Relaxed structures: Pt5AgZn4

One point defect at a time was put into Pt5AgZn4: Ag-on-Pt antisite (site 2 of 3); Ag-on-Pt antisite (site 3 of 3). The perfect cell has 40 atoms. Its lattice was held, and the atoms relaxed.

Pt5AgZn4 (P4/mmm), relaxed in r2SCAN:
{"group": "P4/mmm", "cell": {"a": 2.859, "c": 17.803}, "sites": [["Ag", "1d", 0.5, 0.5, 0.5], ["Pt", "1a", 0, 0, 0], ["Pt", "2g", 0, 0, 0.1942], ["Pt", "2g", 0, 0, 0.3853], ["Zn", "2h", 0.5, 0.5, 0.0974], ["Zn", "2h", 0.5, 0.5, 0.2923]]}

Pt5AgZn4 (P4/mmm), relaxed in PBEsol:
{"group": "P4/mmm", "cell": {"a": 2.842, "c": 17.705}, "sites": [["Ag", "1d", 0.5, 0.5, 0.5], ["Pt", "1a", 0, 0, 0], ["Pt", "2g", 0, 0, 0.1948], ["Pt", "2g", 0, 0, 0.3868], ["Zn", "2h", 0.5, 0.5, 0.0977], ["Zn", "2h", 0.5, 0.5, 0.293]]}

A neutral Ag-on-Pt antisite (site 2 of 3) in Pt5AgZn4 (P4/mmm), 40-atom cell, relaxed in r2SCAN:
{"group": "I4mm", "cell": {"a": 5.717, "c": 35.606}, "sites": [["Ag", "2a", 0, 0, 0.0975], ["Ag", "8c", 0.2486, 0.2486, 0.2504], ["Pt", "2a", 0, 0, 0.0015], ["Pt", "2a", 0, 0, 0.1914], ["Pt", "2a", 0, 0, 0.3075], ["Pt", "2a", 0, 0, 0.403], ["Pt", "2a", 0, 0, 0.4978], ["Pt", "2a", 0, 0, 0.5973], ["Pt", "2a", 0, 0, 0.6946], ["Pt", "2a", 0, 0, 0.8074], ["Pt", "2a", 0, 0, 0.9024], ["Pt", "4b", 0, 0.5, 0.0971], ["Pt", "4b", 0, 0.5, 0.1932], ["Pt", "4b", 0, 0.5, 0.3074], ["Pt", "4b", 0, 0.5, 0.4027], ["Pt", "4b", 0, 0.5, 0.4995], ["Zn", "8c", 0.2442, 0.2442, 0.5477], ["Zn", "8c", 0.2444, 0.2444, 0.6473], ["Zn", "8c", 0.2475, 0.2475, 0.9508], ["Zn", "8c", 0.2497, 0.2497, 0.3538]]}

A neutral Ag-on-Pt antisite (site 2 of 3) in Pt5AgZn4 (P4/mmm), 40-atom cell, relaxed in PBEsol:
{"group": "I4mm", "cell": {"a": 5.684, "c": 35.41}, "sites": [["Ag", "2a", 0, 0, 0.0977], ["Ag", "8c", 0.2487, 0.2487, 0.2503], ["Pt", "2a", 0, 0, 0.0013], ["Pt", "2a", 0, 0, 0.1924], ["Pt", "2a", 0, 0, 0.3068], ["Pt", "2a", 0, 0, 0.4027], ["Pt", "2a", 0, 0, 0.4979], ["Pt", "2a", 0, 0, 0.5976], ["Pt", "2a", 0, 0, 0.6951], ["Pt", "2a", 0, 0, 0.8067], ["Pt", "2a", 0, 0, 0.9021], ["Pt", "4b", 0, 0.5, 0.0975], ["Pt", "4b", 0, 0.5, 0.1939], ["Pt", "4b", 0, 0.5, 0.3067], ["Pt", "4b", 0, 0.5, 0.4024], ["Pt", "4b", 0, 0.5, 0.4996], ["Zn", "8c", 0.2447, 0.2447, 0.548], ["Zn", "8c", 0.2452, 0.2452, 0.6475], ["Zn", "8c", 0.2476, 0.2476, 0.9507], ["Zn", "8c", 0.2497, 0.2497, 0.3534]]}

A neutral Ag-on-Pt antisite (site 3 of 3) in Pt5AgZn4 (P4/mmm), 40-atom cell, relaxed in r2SCAN:
{"group": "I4mm", "cell": {"a": 5.717, "c": 35.606}, "sites": [["Ag", "2a", 0, 0, 0.1951], ["Ag", "8c", 0.2482, 0.2482, 0.7504], ["Pt", "2a", 0, 0, 0.0986], ["Pt", "2a", 0, 0, 0.3071], ["Pt", "2a", 0, 0, 0.403], ["Pt", "2a", 0, 0, 0.5001], ["Pt", "2a", 0, 0, 0.5952], ["Pt", "2a", 0, 0, 0.693], ["Pt", "2a", 0, 0, 0.8081], ["Pt", "2a", 0, 0, 0.9031], ["Pt", "2a", 0, 0, 0.9997], ["Pt", "4b", 0, 0.5, 0.097], ["Pt", "4b", 0, 0.5, 0.192], ["Pt", "4b", 0, 0.5, 0.3075], ["Pt", "4b", 0, 0.5, 0.4029], ["Pt", "4b", 0, 0.5, 0.4999], ["Zn", "8c", 0.2452, 0.2452, 0.6455], ["Zn", "8c", 0.2478, 0.2478, 0.0484], ["Zn", "8c", 0.2493, 0.2493, 0.354], ["Zn", "8c", 0.2496, 0.2496, 0.4513]]}

A neutral Ag-on-Pt antisite (site 3 of 3) in Pt5AgZn4 (P4/mmm), 40-atom cell, relaxed in PBEsol:
{"group": "I4mm", "cell": {"a": 5.684, "c": 35.41}, "sites": [["Ag", "2a", 0, 0, 0.1953], ["Ag", "8c", 0.2485, 0.2485, 0.7503], ["Pt", "2a", 0, 0, 0.0987], ["Pt", "2a", 0, 0, 0.3064], ["Pt", "2a", 0, 0, 0.4027], ["Pt", "2a", 0, 0, 0.5001], ["Pt", "2a", 0, 0, 0.5957], ["Pt", "2a", 0, 0, 0.6937], ["Pt", "2a", 0, 0, 0.8074], ["Pt", "2a", 0, 0, 0.9027], ["Pt", "2a", 0, 0, 0.9997], ["Pt", "4b", 0, 0.5, 0.0973], ["Pt", "4b", 0, 0.5, 0.1928], ["Pt", "4b", 0, 0.5, 0.3068], ["Pt", "4b", 0, 0.5, 0.4026], ["Pt", "4b", 0, 0.5, 0.4999], ["Zn", "8c", 0.2457, 0.2457, 0.646], ["Zn", "8c", 0.248, 0.248, 0.0486], ["Zn", "8c", 0.2494, 0.2494, 0.3536], ["Zn", "8c", 0.2496, 0.2496, 0.4511]]}
